Relaxed structures: Nb2O5

In Nb2O5, every O atom was replaced by S or Se. Each began in the structure of Nb2O5, and the atoms and the lattice relaxed within its symmetry.

Nb2O5 (Pmmn), relaxed in PBE (CP2K):
{"group": "Pmmn", "origin": 2, "cell": {"a": 3.845, "b": 13.056, "c": 4.053}, "sites": [["Nb", "4e", 0.25, 0.1041, 0.9243], ["O", "2a", 0.25, 0.25, 0.9862], ["O", "4e", 0.25, 0.1019, 0.4854], ["O", "4e", 0.25, 0.5651, 0.0055]]}
